Relaxed structures: SrPd5Ga2

Biaxial strain was applied to SrPd5Ga2 in the (100) plane. Positive strain is tensile. Indices refer to the conventional cell of the ordered crystal (Immm). The atoms and the rest of the lattice relaxed, so that the only stress is the imposed one.

SrPd5Ga2 (Immm), relaxed in r2SCAN:
{"group": "Immm", "cell": {"a": 3.987, "b": 7.077, "c": 10.134}, "sites": [["Ga", "4j", 0, 0.5, 0.2382], ["Pd", "2d", 0, 0.5, 0], ["Pd", "8l", 0, 0.1943, 0.3536], ["Sr", "2a", 0, 0, 0]]}

SrPd5Ga2 (Immm), relaxed in PBEsol:
{"group": "Immm", "cell": {"a": 3.925, "b": 7.07, "c": 10.05}, "sites": [["Ga", "4j", 0, 0.5, 0.2401], ["Pd", "2d", 0, 0.5, 0], ["Pd", "8l", 0, 0.194, 0.3545], ["Sr", "2a", 0, 0, 0]]}

SrPd5Ga2 (Immm), relaxed in HSE06:
{"group": "Immm", "cell": {"a": 4.002, "b": 7.029, "c": 10.275}, "sites": [["Ga", "4j", 0, 0.5, 0.2343], ["Pd", "2d", 0, 0.5, 0], ["Pd", "8l", 0, 0.1964, 0.3532], ["Sr", "2a", 0, 0, 0]]}

SrPd5Ga2 (Immm), -2.4% biaxial strain in the (100) plane, relaxed in r2SCAN:
{"group": "Immm", "cell": {"a": 4.098, "b": 6.907, "c": 9.89}, "sites": [["Ga", "4j", 0, 0.5, 0.2395], ["Pd", "2d", 0, 0.5, 0], ["Pd", "8l", 0, 0.1937, 0.3545], ["Sr", "2a", 0, 0, 0]]}

SrPd5Ga2 (Immm), -2.4% biaxial strain in the (100) plane, relaxed in PBEsol:
{"group": "Immm", "cell": {"a": 4.039, "b": 6.9, "c": 9.809}, "sites": [["Ga", "4j", 0, 0.5, 0.2413], ["Pd", "2d", 0, 0.5, 0], ["Pd", "8l", 0, 0.1931, 0.3552], ["Sr", "2a", 0, 0, 0]]}

SrPd5Ga2 (Immm), -2.4% biaxial strain in the (100) plane, relaxed in HSE06:
{"group": "Immm", "cell": {"a": 4.109, "b": 6.86, "c": 10.028}, "sites": [["Ga", "4j", 0, 0.5, 0.2357], ["Pd", "2d", 0, 0.5, 0], ["Pd", "8l", 0, 0.1957, 0.3545], ["Sr", "2a", 0, 0, 0]]}

SrPd5Ga2 (Immm), -1.2% biaxial strain in the (100) plane, relaxed in r2SCAN:
{"group": "Immm", "cell": {"a": 4.041, "b": 6.992, "c": 10.012}, "sites": [["Ga", "4j", 0, 0.5, 0.2389], ["Pd", "2d", 0, 0.5, 0], ["Pd", "8l", 0, 0.194, 0.354], ["Sr", "2a", 0, 0, 0]]}

SrPd5Ga2 (Immm), -1.2% biaxial strain in the (100) plane, relaxed in PBEsol:
{"group": "Immm", "cell": {"a": 3.981, "b": 6.985, "c": 9.93}, "sites": [["Ga", "4j", 0, 0.5, 0.2407], ["Pd", "2d", 0, 0.5, 0], ["Pd", "8l", 0, 0.1935, 0.3549], ["Sr", "2a", 0, 0, 0]]}

SrPd5Ga2 (Immm), -1.2% biaxial strain in the (100) plane, relaxed in HSE06:
{"group": "Immm", "cell": {"a": 4.055, "b": 6.945, "c": 10.152}, "sites": [["Ga", "4j", 0, 0.5, 0.235], ["Pd", "2d", 0, 0.5, 0], ["Pd", "8l", 0, 0.196, 0.3539], ["Sr", "2a", 0, 0, 0]]}

SrPd5Ga2 (Immm), +1.2% biaxial strain in the (100) plane, relaxed in r2SCAN:
{"group": "Immm", "cell": {"a": 3.934, "b": 7.162, "c": 10.255}, "sites": [["Ga", "4j", 0, 0.5, 0.2376], ["Pd", "2d", 0, 0.5, 0], ["Pd", "8l", 0, 0.1947, 0.3531], ["Sr", "2a", 0, 0, 0]]}

SrPd5Ga2 (Immm), +1.2% biaxial strain in the (100) plane, relaxed in PBEsol:
{"group": "Immm", "cell": {"a": 3.87, "b": 7.154, "c": 10.171}, "sites": [["Ga", "4j", 0, 0.5, 0.2395], ["Pd", "2d", 0, 0.5, 0], ["Pd", "8l", 0, 0.1946, 0.3543], ["Sr", "2a", 0, 0, 0]]}

SrPd5Ga2 (Immm), +1.2% biaxial strain in the (100) plane, relaxed in HSE06:
{"group": "Immm", "cell": {"a": 3.947, "b": 7.114, "c": 10.398}, "sites": [["Ga", "4j", 0, 0.5, 0.2336], ["Pd", "2d", 0, 0.5, 0], ["Pd", "8l", 0, 0.1969, 0.3527], ["Sr", "2a", 0, 0, 0]]}

SrPd5Ga2 (Immm), +2.4% biaxial strain in the (100) plane, relaxed in r2SCAN:
{"group": "Immm", "cell": {"a": 3.88, "b": 7.247, "c": 10.377}, "sites": [["Ga", "4j", 0, 0.5, 0.237], ["Pd", "2d", 0, 0.5, 0], ["Pd", "8l", 0, 0.1952, 0.3527], ["Sr", "2a", 0, 0, 0]]}

SrPd5Ga2 (Immm), +2.4% biaxial strain in the (100) plane, relaxed in PBEsol:
{"group": "Immm", "cell": {"a": 3.813, "b": 7.239, "c": 10.292}, "sites": [["Ga", "4j", 0, 0.5, 0.239], ["Pd", "2d", 0, 0.5, 0], ["Pd", "8l", 0, 0.1953, 0.354], ["Sr", "2a", 0, 0, 0]]}

SrPd5Ga2 (Immm), +2.4% biaxial strain in the (100) plane, relaxed in HSE06:
{"group": "Immm", "cell": {"a": 3.893, "b": 7.198, "c": 10.521}, "sites": [["Ga", "4j", 0, 0.5, 0.233], ["Pd", "2d", 0, 0.5, 0], ["Pd", "8l", 0, 0.1974, 0.3522], ["Sr", "2a", 0, 0, 0]]}

SrPd5Ga2 (Immm), +2.4% biaxial strain in the (100) plane, other dimensions held, relaxed in r2SCAN:
{"group": "Immm", "cell": {"a": 3.987, "b": 7.247, "c": 10.377}, "sites": [["Ga", "4j", 0, 0.5, 0.2362], ["Pd", "2d", 0, 0.5, 0], ["Pd", "8l", 0, 0.1936, 0.3512], ["Sr", "2a", 0, 0, 0]]}

SrPd5Ga2 (Immm), +2.4% biaxial strain in the (100) plane, other dimensions held, relaxed in PBEsol:
{"group": "Immm", "cell": {"a": 3.925, "b": 7.239, "c": 10.292}, "sites": [["Ga", "4j", 0, 0.5, 0.2381], ["Pd", "2d", 0, 0.5, 0], ["Pd", "8l", 0, 0.1934, 0.3527], ["Sr", "2a", 0, 0, 0]]}

SrPd5Ga2 (Immm), +2.4% biaxial strain in the (100) plane, other dimensions held, relaxed in HSE06:
{"group": "Immm", "cell": {"a": 4.001, "b": 7.198, "c": 10.521}, "sites": [["Ga", "4j", 0, 0.5, 0.2322], ["Pd", "2d", 0, 0.5, 0], ["Pd", "8l", 0, 0.1957, 0.3505], ["Sr", "2a", 0, 0, 0]]}
